Relaxed structures: Al4BAs4Sb

The amount of Zn in Al4BAs4Sb was varied, by putting it in place of one Al atom (site 3 of 4) in cells of 20 and 10 atoms. In each cell the atoms and the lattice relaxed.

Al4BAs4Sb (Cm), relaxed in PBEsol (VASP):
{"group": "Cm", "cell": {"a": 20.66, "b": 3.928, "c": 5.636, "beta": 105.73}, "sites": [["Al", "2a", 0.0934, 0.5, 0.6306], ["Al", "2a", 0.2016, 0, 0.1898], ["Al", "2a", 0.3054, 0.5, 0.7927], ["Al", "2a", 0.4074, 0, 0.4026], ["As", "2a", 0.2035, 0.5, 0.9366], ["As", "2a", 0.3033, 0, 0.5343], ["As", "2a", 0.4092, 0.5, 0.1398], ["As", "2a", 0.4958, 0, 0.8018], ["B", "2a", 0.4928, 0.5, 0.9995], ["Sb", "2a", 0.0876, 0, 0.3222]]}

Al4BAs4Sb (Cm), relaxed in PBE+D4 (CP2K):
{"group": "Cm", "cell": {"a": 20.648, "b": 3.935, "c": 5.629, "beta": 105.72}, "sites": [["Al", "2a", 0.0936, 0.5, 0.6295], ["Al", "2a", 0.2016, 0, 0.1901], ["Al", "2a", 0.3053, 0.5, 0.7928], ["Al", "2a", 0.4071, 0, 0.4022], ["As", "2a", 0.2035, 0.5, 0.9373], ["As", "2a", 0.3032, 0, 0.535], ["As", "2a", 0.4088, 0.5, 0.1404], ["As", "2a", 0.4959, 0, 0.7995], ["B", "2a", 0.4928, 0.5, 0.9995], ["Sb", "2a", 0.0881, 0, 0.3238]]}

Zn substituting for Al (site 3 of 4) in Al4BAs4Sb (Cm), 12.5% Zn, relaxed in r2SCAN (VASP):
20
Lattice="1.558 3.8392 -5.4793 -1.5594 3.8579 5.4923 10.3909 -1.926 -0.0401" pbc="T T T"
Al 5.274 3.842 -4.317
As 4.911 1.897 -2.935
Al 2.599 1.941 -2.2
Al 2.597 5.753 -2.192
Sb 9.029 1.905 -1.769
Al 6.439 1.952 -1.067
Al 6.446 5.747 -1.058
As 2.102 3.841 -0.757
B 0.179 0.001 -0.002
B 0.166 3.853 -0.014
As 6.044 -0.002 0.331
As 6.048 3.844 0.37
As -0.207 1.927 1.112
Zn 3.709 3.856 1.096
As -0.193 5.766 1.115
Al 7.881 0.002 1.923
Al 7.899 3.857 1.906
As 3.355 1.944 2.552
Sb 7.49 1.937 3.72
As 0.569 3.855 4.732

Zn substituting for Al (site 3 of 4) in Al4BAs4Sb (Cm), 12.5% Zn, relaxed in PBEsol (VASP):
20
Lattice="1.5615 3.8158 -5.4816 -1.5637 3.8356 5.4952 10.3881 -1.9158 -0.0485" pbc="T T T"
Al 5.269 3.819 -4.326
As 4.908 1.874 -2.938
Al 2.589 1.931 -2.209
Al 2.588 5.716 -2.199
Sb 9.039 1.893 -1.769
Al 6.45 1.944 -1.074
Al 6.459 5.708 -1.063
As 2.095 3.818 -0.747
B 0.177 0.001 0.001
B 0.163 3.829 -0.008
As 6.04 -0.002 0.334
As 6.025 3.821 0.382
As -0.199 1.915 1.094
Zn 3.695 3.83 1.089
As -0.187 5.734 1.097
Al 7.889 0.001 1.915
Al 7.902 3.834 1.896
As 3.35 1.942 2.554
Sb 7.496 1.925 3.722
As 0.553 3.833 4.733

Zn substituting for Al (site 3 of 4) in Al4BAs4Sb (Cm), 12.5% Zn, relaxed in PBE+D4 (CP2K):
20
Lattice="1.5587 3.8297 -5.477 -1.5608 3.8491 5.4903 10.3912 -1.9225 -0.0421" pbc="T T T"
Al 5.271 3.833 -4.325
As 4.907 1.896 -2.924
Al 2.587 1.939 -2.205
Al 2.584 5.736 -2.197
Sb 9.03 1.899 -1.776
Al 6.458 1.951 -1.068
Al 6.468 5.726 -1.06
As 2.092 3.833 -0.755
B 0.175 0 -0.001
B 0.156 3.842 -0.012
As 6.045 -0.003 0.33
As 6.048 3.835 0.382
As -0.207 1.922 1.104
Zn 3.704 3.847 1.093
As -0.189 5.753 1.107
Al 7.884 0 1.928
Al 7.909 3.848 1.913
As 3.351 1.939 2.56
Sb 7.494 1.932 3.711
As 0.563 3.847 4.725

Zn substituting for Al (site 3 of 4) in Al4BAs4Sb (Cm), 25% Zn, relaxed in r2SCAN (VASP):
10
Lattice="0.0001 3.7797 0.0015 1.5771 -0.002 -5.5267 -10.4403 -1.8901 0.0565" pbc="T T T"
As -2.786 1.885 -5.104
As -9.057 -0.003 -4.36
Zn -5.132 1.894 -4.399
Al -0.922 1.889 -3.576
As -5.511 -0.001 -2.878
Al -7.83 0 -2.164
Sb -1.357 -0.004 -1.737
Al -3.956 -0.001 -1.023
As -8.332 1.888 -0.711
B -10.267 1.891 0.049

Zn substituting for Al (site 3 of 4) in Al4BAs4Sb (Cm), 25% Zn, relaxed in PBEsol (VASP):
10
Lattice="0 3.752 0.0013 1.5833 -0.0017 -5.5281 -10.4357 -1.8762 0.0697" pbc="T T T"
As -2.799 1.871 -5.085
As -9.039 -0.002 -4.366
Zn -5.133 1.878 -4.39
Al -0.908 1.876 -3.584
As -5.506 -0.002 -2.875
Al -7.831 0.001 -2.16
Sb -1.344 -0.003 -1.727
Al -3.941 -0.001 -1.02
As -8.332 1.875 -0.689
B -10.262 1.877 0.064
